Crystal record: Al3InPSb3 (Pm)

This crystal was built from Ga4PSb3 (R3m; itself made from GaSb by substitution) by replacing Ga by Al, then replacing 25% of the Al by In in an ordered pattern.

How was it computed?
Structure relaxed by r2SCAN in the program VASP. Also run on that structure: the hybrid HSE06 (VASP). Relaxed separately: PBEsol (Quantum ESPRESSO).

Computing times, on virtual CPUs of a shared Intel Xeon server
Method | k-points | One run
r2SCAN (VASP) | 7×4×2 | not given
PBEsol (Quantum ESPRESSO) | 7×4×2 | 3 min on 16 CPUs
HSE06 (VASP) | 8×4×2 | not given
One run is the wall time to compute the 16-atom cell from scratch, at fixed geometry with those k-points, plus any analysis of its bands, orbitals and charges, which differs between methods. HSE06 (VASP) takes its exact exchange from every second k-point along each axis.

Spin-orbit coupling is left out of the properties listed below, though the crystal holds Sb. The formation energy's elemental references include orthorhombic P.

What does the calculation predict?
Band gap (eV): r2SCAN gives 0.29, HSE06 gives 0.59, PBEsol gives 0.00
Formation energy (eV/atom): r2SCAN gives −0.296
Volume per atom (Å³): r2SCAN gives 28.42, PBEsol gives 28.01

The r2SCAN gap is so narrow that the bands may be crossed or inverted.

What is known of its stability?
At 0 K, the machine-learned potential PET-OMat-S finds no imaginary vibration in a supercell of 32 atoms. Its r2SCAN energy of mixing from Al4PSb3 and In4PSb3 in the R3m structure is −6 meV/atom.

Where are the atoms?
Monoclinic, Pm (No. 6), with a = 7.478 Å, b = 4.315 Å, c = 14.312 Å, β = 100.0°
P 1b (0.456, 1/2, 0.8180), 1a (0.922, 0, 0.8136)
Al 1b (0.501, 1/2, 0.9858), 1a (0.989, 0, 0.9817), 1a (0.749, 0, 0.2452), 1a (0.507, 0, 0.5072), 1b (0.996, 1/2, 0.5036), 1b (0.754, 1/2, 0.7666)
In 1b (0.247, 1/2, 0.2421), 1a (0.256, 0, 0.7645)
Sb 1b (0.181, 1/2, 0.0427), 1a (0.685, 0, 0.0557), 1b (0.926, 1/2, 0.3144), 1a (0.452, 0, 0.3186), 1a (0.188, 0, 0.5641), 1b (0.692, 1/2, 0.5761)